Tetragonal Ti2Co3Al3 from first principles

The starting structure is that of TiCo3 (Pm-3m), with half of the Co replaced by Al in one ordered arrangement.

Method
The geometry is from PBE (VASP, 450 eV cutoff) under symmetry constraints. Single-point runs followed with r2SCAN (VASP). Values from the machine-learned potential PET-OMat-S follow a separate relaxation.

Computing times, on virtual CPUs of a shared server
Method | k-points | One run
PBE (VASP) | 10×10×5 | 1.7 min on 1 CPU
r2SCAN (VASP) | 10×10×5 | 7.6 min on 1 CPU
PET-OMat-S | n/a | under 1 s on 1 CPU
One run is the wall time to compute the 8-atom cell from scratch, at fixed geometry with those k-points, plus any analysis of its bands, orbitals and charges, which differs between methods.

The density of states is a broadened average over interpolated bands, and can be 20% or more from the value at the Fermi level itself. The properties listed below are for a state with no moment on Co. The k-mesh alone can make changes of about 3% in the density of states, so its trend here is hardly resolved.

Properties
Method | Formation energy (eV/atom) | Volume per atom (Å³) | Bulk modulus (GPa) | Density of states at E_F (states/eV per atom)
PBE | −0.342 | 13.33 | n/a | 0.99
PET-OMat-S | −0.351 | 13.35 | 144 | n/a
r2SCAN | n/a | n/a | n/a | 0.90

It has no band gap in PBE, and the states at the Fermi level are mainly Co d and Ti d. The force field EAM disagrees on the volume per atom, giving 14.70 Å³.

Stability
At 0 K, PET-OMat-S finds no imaginary vibration in a supercell of 32 atoms.

Structure
The crystal is tetragonal (P-4m2). Its primitive cell in extended XYZ format, in Å:
8
Lattice="-3.6935 0 0 0 -3.6935 0 0 0 7.8154" pbc="T T T"
Al -1.847 0 2.034
Al -1.847 -1.847 0
Al 0 -1.847 5.781
Ti 0 0 0
Ti 0 0 3.908
Co 0 -1.847 1.89
Co -1.847 0 5.925
Co -1.847 -1.847 3.908